Relaxed structures: SiCO4

In SiCO4 at 7.5 GPa, every Si atom was replaced by Ge or Sn. Each began in the structure of SiCO4, and the atoms and the lattice relaxed at 7.5 GPa within its symmetry.

SiCO4 (C2), at 7.5 GPa, relaxed in PBE (CP2K):
{"group": "C2", "cell": {"a": 8.313, "b": 4.85, "c": 6.781, "beta": 91.79}, "sites": [["C", "4c", 0.1347, 0.5124, 0.0141], ["O", "2a", 0, 0.3387, 0], ["O", "2b", 0, 0.4108, 0.5], ["O", "4c", 0.164, 0.6134, 0.1916], ["O", "4c", 0.1822, 0.861, 0.5182], ["O", "4c", 0.2063, 0.5856, 0.8702], ["Si", "4c", 0.1645, 0.5529, 0.4293]]}

GeCO4 (C2), at 7.5 GPa, relaxed in PBEsol (GPAW):
{"group": "C2", "cell": {"a": 8.517, "b": 5.344, "c": 6.05, "beta": 90.04}, "sites": [["C", "4c", 0.136, 0.5215, 0.9995], ["Ge", "4c", 0.1732, 0.5524, 0.4991], ["O", "2a", 0, 0.3821, 0], ["O", "2b", 0, 0.3726, 0.5], ["O", "4c", 0.1519, 0.8799, 0.4949], ["O", "4c", 0.1947, 0.5887, 0.8205], ["O", "4c", 0.1995, 0.5801, 0.1779]]}

GeCO4 (C2), at 7.5 GPa, relaxed in PBE (CP2K):
{"group": "C2", "cell": {"a": 8.597, "b": 5.406, "c": 6.146, "beta": 90.02}, "sites": [["C", "4c", 0.1361, 0.4776, 0.0001], ["Ge", "4c", 0.1732, 0.4486, 0.5003], ["O", "2a", 0, 0.618, 0], ["O", "2b", 0, 0.6214, 0.5], ["O", "4c", 0.1554, 0.1238, 0.4999], ["O", "4c", 0.1977, 0.4151, 0.1775], ["O", "4c", 0.1978, 0.4152, 0.8227]]}

SnCO4 (C2), at 7.5 GPa, relaxed in PBEsol (GPAW):
{"group": "C2", "cell": {"a": 6.268, "b": 5.26, "c": 7.166, "beta": 93.78}, "sites": [["C", "4c", 0.2003, 0.3891, 0.9693], ["O", "2a", 0, 0.4718, 0], ["O", "2b", 0, 0.7565, 0.5], ["O", "4c", 0.1165, 0.2143, 0.3723], ["O", "4c", 0.1642, 0.8945, 0.8944], ["O", "4c", 0.2469, 0.3472, 0.8055], ["Sn", "4c", 0.211, 0.0407, 0.6204]]}

SnCO4 (C2), at 7.5 GPa, relaxed in PBE (CP2K):
{"group": "C2", "cell": {"a": 6.435, "b": 5.45, "c": 7.238, "beta": 93.89}, "sites": [["C", "4c", 0.1941, 0.3943, 0.967], ["O", "2a", 0, 0.4884, 0], ["O", "2b", 0, 0.7554, 0.5], ["O", "4c", 0.1203, 0.206, 0.3742], ["O", "4c", 0.1691, 0.8968, 0.8986], ["O", "4c", 0.2337, 0.3501, 0.8027], ["Sn", "4c", 0.2163, 0.031, 0.6203]]}
